Crystal record: SrMg5EuSi3 (P4mm)

The starting structure is that of Sr2Zn5Si3 (P4mm), with the Sr on one of its sites replaced by Eu, and Zn replaced by Mg.

VASP relaxed the atoms and the lattice in PBE+U, with PBE PAW potentials (Mg, Si, Sr_sv, Eu), a 520 eV cutoff, Gaussian smearing of 0.1 eV, U = 6 eV on Eu f and 6×6×2 k-points along the computed cell's own vectors. The spins are collinear and spin–orbit coupling is left out, so no moment has an orbital part. An atom's moment is the part within a sphere round it, so the atoms' moments needn't add up to the cell's. In a test, a search of spin orders like the one below ended with antiparallel spins for three in four known antiferromagnets, and with parallel ones for seven in eight ferromagnets.

Computing times, on virtual CPUs of a shared server
Method | k-points | Work | Runs | Total CPU time
PBE+U (VASP) | 6×6×2 | 1 cell of 10 atoms, relaxed | 6 | 3.7 h
A total includes any relaxation, mostly from another method's geometry, and further runs for band edges, spin states, other properties or references, whose cells and meshes can differ.

The PBE+U formation energy is against the pure elements, each relaxed by the same method, and has no fitted corrections. In a test on known compounds, such values lay typically 0.05 eV per atom from measured enthalpies, and over 0.18 in one case of ten. It doesn't show whether the crystal is stable against other compounds.

Property | Method and value
Net spin moment of the 10-atom cell | PBE+U gives 7.12 μB
Formation energy | PBE+U gives −0.284 eV/atom
Volume | PBE+U gives 23.91 Å³ per atom

In PBE+U the state given has parallel spins, and no gap or one of under 0.1 eV. Its spins started with sizes of 7 μB on Eu. The crystal was first relaxed from a start with parallel spins, and two other patterns of signs were then tried at that geometry. The first state is the one given. The nearest other had antiparallel spins that cancel, and lay 3 meV per atom of Eu above it. So small a difference leaves the true order open. The relaxation kept the symmetry of the atoms and their starting spins. Any distortions of under 0.02 Å were then averaged out.

The crystal is tetragonal (P4mm). Its 10-atom cell in JSON:
{"lattice_angstrom": [[4.4759, 0.0, 0.0], [0.0, 4.4759, 0.0], [0.0, 0.0, 11.9337]], "species": ["Mg", "Mg", "Mg", "Mg", "Mg", "Si", "Si", "Si", "Sr", "Eu"], "fractional": [[0.0, 0.5, 0.2726], [0.5, 0.0, 0.7408], [0.5, 0.0, 0.2726], [0.0, 0.5, 0.7408], [0.5, 0.5, 0.1011], [0.0, 0.0, 0.6068], [0.0, 0.0, 0.4066], [0.5, 0.5, 0.8758], [0.0, 0.0, 0.9758], [0.5, 0.5, 0.5072]]}

Spin moments in μB, in the same order of atoms:
PBE+U: 0.00 0.00 0.00 0.00 0.00 −0.02 −0.02 0.00 0.00 6.74